Relaxed structures: MgCu4Sn

In MgCu4Sn, one Sn atom in 4 was replaced by Ga or Bi. All runs used one cell of 24 atoms, in which the atoms and the lattice relaxed.

Ga substituting for Sn in MgCu4Sn (F-43m), 1 in 4, relaxed in PBE (GPAW):
{"group": "P-43m", "cell": {"a": 7.063}, "sites": [["Cu", "4e", 0.3752, 0.3752, 0.6248], ["Cu", "12i", 0.1232, 0.1232, 0.6272], ["Ga", "1a", 0, 0, 0], ["Mg", "4e", 0.2436, 0.2436, 0.2436], ["Sn", "3c", 0, 0.5, 0.5]]}

Bi substituting for Sn in MgCu4Sn (F-43m), 1 in 4, relaxed in PBE (GPAW):
{"group": "P-43m", "cell": {"a": 7.133}, "sites": [["Bi", "1a", 0, 0, 0], ["Cu", "4e", 0.376, 0.376, 0.624], ["Cu", "12i", 0.1271, 0.1271, 0.6194], ["Mg", "4e", 0.2528, 0.2528, 0.2528], ["Sn", "3c", 0, 0.5, 0.5]]}
